Relaxed structures: CuCl

Films of CuCl with (11-20) faces were cut to different thicknesses. Each has the bulk's composition, and bare surfaces. The in-plane lattice was held at the bulk's, and all atoms relaxed.

The (11-20) surface of CuCl (P63mc), 3.7 Å film, relaxed in PBEsol (GPAW):
8
Lattice="6.2085 0 0 0 6.464 0 0 0 14.8603" pbc="T T F"
Cl 4.012 0.998 6.347
Cl 0.907 5.466 6.347
Cu 6.077 0.844 7.158
Cu 2.973 5.62 7.158
Cu 2.973 2.388 7.703
Cu 6.077 4.076 7.703
Cl 0.907 2.234 8.513
Cl 4.012 4.23 8.513

The (11-20) surface of CuCl (P63mc), 5.6 Å film, relaxed in PBEsol (GPAW):
12
Lattice="6.2085 0 0 0 6.464 0 0 0 16.7205" pbc="T T F"
Cl 3.847 1.02 6.2
Cl 0.742 5.444 6.2
Cu 5.898 0.86 7.122
Cu 2.793 5.604 7.122
Cu 3.574 1.394 8.36
Cl 0.995 2.23 8.36
Cl 4.099 4.234 8.36
Cu 0.47 5.07 8.36
Cu 5.898 0.86 9.599
Cu 2.793 5.604 9.599
Cl 3.847 1.02 10.52
Cl 0.742 5.444 10.52

The (11-20) surface of CuCl (P63mc), 7.4 Å film, relaxed in PBEsol (GPAW):
16
Lattice="6.2085 0 0 0 6.464 0 0 0 18.5808" pbc="T T F"
Cl 3.963 1.1 6.526
Cl 0.859 5.364 6.526
Cu 5.956 0.613 7.407
Cu 2.852 5.851 7.407
Cl 0.932 2.373 8.208
Cl 4.036 4.091 8.208
Cu 3.118 1.828 8.569
Cu 0.014 4.636 8.569
Cu 0.014 1.404 10.011
Cu 3.118 5.06 10.011
Cl 4.036 0.859 10.373
Cl 0.932 5.605 10.373
Cu 2.852 2.619 11.174
Cu 5.956 3.845 11.174
Cl 0.859 2.132 12.054
Cl 3.963 4.332 12.054

The (11-20) surface of CuCl (P63mc), 9.3 Å film, relaxed in PBEsol (GPAW):
20
Lattice="6.2085 0 0 0 6.464 0 0 0 20.441" pbc="T T F"
Cl 4.097 1.144 6.389
Cl 0.993 5.32 6.389
Cu 6.059 0.526 7.325
Cu 2.954 5.938 7.325
Cu 3.024 1.925 8.195
Cu 6.128 4.539 8.195
Cl 0.795 2.265 8.431
Cl 3.899 4.199 8.431
Cu 6.18 0.971 10.221
Cl 3.899 1.142 10.221
Cl 0.795 5.322 10.221
Cu 3.076 5.493 10.221
Cl 0.795 2.265 12.01
Cl 3.899 4.199 12.01
Cu 3.024 1.925 12.246
Cu 6.128 4.539 12.246
Cu 6.059 0.526 13.116
Cu 2.954 5.938 13.116
Cl 4.097 1.144 14.052
Cl 0.993 5.32 14.052
